Relaxed structures: TaAl5

The amount of Hg in TaAl5 was varied, by putting it in place of one Al atom (site 2 of 3) in cells of 36 and 12 atoms. In each cell the atoms and the lattice relaxed.

Hg substituting for Al (site 2 of 3) in TaAl5 (P6322), 3.33% Hg, relaxed in PBE:
{"group": "P321", "cell": {"a": 8.759, "c": 8.979}, "sites": [["Al", "1b", 0, 0, 0.5], ["Al", "2d", "1/3", "2/3", 0.5012], ["Al", "2d", "1/3", "2/3", 0.9991], ["Al", "3e", 0, 0.3356, 0], ["Al", "3f", 0, 0.6632, 0.5], ["Al", "6g", 0.1067, 0.5505, 0.2497], ["Al", "6g", 0.1152, 0.8788, 0.2536], ["Al", "6g", 0.2198, 0.7791, 0.7504], ["Hg", "1a", 0, 0, 0], ["Ta", "3e", 0, 0.6598, 0], ["Ta", "3f", 0, 0.3329, 0.5]]}

Hg substituting for Al (site 2 of 3) in TaAl5 (P6322), 10% Hg, relaxed in PBE:
12
Lattice="5.1578 0 0 -2.5789 4.4668 0 0 0 8.9024" pbc="T T T"
Al 3.312 0 0.015
Al 0.923 1.598 0.015
Al -1.656 2.868 0.015
Al 0 0 2.226
Al 2.579 1.489 2.226
Ta 0 2.978 2.226
Al 1.845 0 4.436
Al -0.923 1.598 4.436
Al 1.656 2.868 4.436
Hg 0 0 6.677
Ta 2.579 1.489 6.677
Al 0 2.978 6.677
